V5Se2S2 (C2/m)

This crystal was built from V5Se4 (I4/m) by replacing 50% of the Se by S in an ordered pattern.

How was it computed?
r2SCAN: meta-GGA DFT (our DFT code), gave the structure
HSE06: hybrid DFT (our DFT code), at the r2SCAN geometry
PBEsol: plane-wave DFT (our DFT code), relaxed for itself
RPA@r2SCAN: random-phase approximation (VASP), at the r2SCAN geometry

Computing times, on virtual CPUs of a shared AMD EPYC server
Method | k-points | One run
r2SCAN (our DFT code) | 10×10×10 | 84 s on 2 CPUs
r2SCAN (VASP) | 10×10×10 | not given
PBEsol (our DFT code) | 10×10×10 | 2 min on 1 CPU
r2SCAN+rVV10 (our DFT code) | 10×10×10 | 90 s on 2 CPUs
rMS-RPBEl (VASP) | 10×10×10 | not given
HISS (our DFT code) | 10×10×10 | 2.4 min on 16 CPUs
HSE06 (our DFT code) | 10×10×10 | 84 s on 16 CPUs
RPA@r2SCAN (VASP) | n/a | not given
PBEsol+DMFT (w2dynamics) | 12×12×12 | not given
One run is the wall time to compute the 9-atom cell from scratch, at fixed geometry with those k-points, plus any analysis of its bands, orbitals and charges, which differs between methods. The RPA's time for a cell covers about twenty starts of its program, on the primitive cell and several k-meshes, which count as one run. DMFT's k-points and times are for primitive cells, which can have fewer atoms, and one run covers its bands and all the iterations of its loop.

The formation energy's elemental references include the S8 molecule. The RPA's numerical error is about 5 meV per atom in a crystal with a clear gap and 15 in one without, or at times three times that, so it doesn't resolve smaller differences. HSE06 tends to make a metal's bands too wide and its moments too large, so a GGA is often nearer to measurement. The density of states is a broadened average over interpolated bands, and can be 20% or more from the value at the Fermi level itself.

Where are the atoms?
Monoclinic, C2/m (No. 12), with a = 12.705 Å, b = 3.245 Å, c = 8.879 Å, β = 133.0°
V 2a (0, 0, 0), 4i (0.3075, 0, 0.691), 4i (0.3776, 0, 0.077)
Se 4i (0.0604, 0, 0.350)
S 4i (0.2606, 0, 0.194)

What does the calculation predict?
Property | r2SCAN | HSE06 | PBEsol | RPA@r2SCAN
Formation energy (eV/atom) | −0.901 | n/a | −0.893 | −0.911
Volume per atom (Å³) | 14.88 | n/a | 14.36 | n/a
Density of states within 0.4 eV of E_F (states/eV per atom) | 0.65 | 0.44 | 0.67 | n/a

It has no band gap in r2SCAN, and the states at the Fermi level are mainly V d. It has none in HISS or HSE06 either. Dynamical mean-field theory (PBEsol+DMFT in w2dynamics; U = 4.9 eV and J = 0.64 eV on V d; a static U of 3 eV on S p and 3 eV on Se p) describes the paramagnet at 600 K. Such results depend on U and J, and some true Mott insulators stay metals. The paramagnet is a Fermi liquid. It has a mass enhancement of 1.4 and no large unscreened d moment.

What is known of its stability?
At 0 K, the machine-learned potential MACE-MPA-0 finds no imaginary vibration in a supercell of 18 atoms. In RPA@r2SCAN (VASP), at the r2SCAN geometry, this crystal's energy of mixing from V5Se4 and V5S4 in the I4/m structure is −1.3 meV/atom.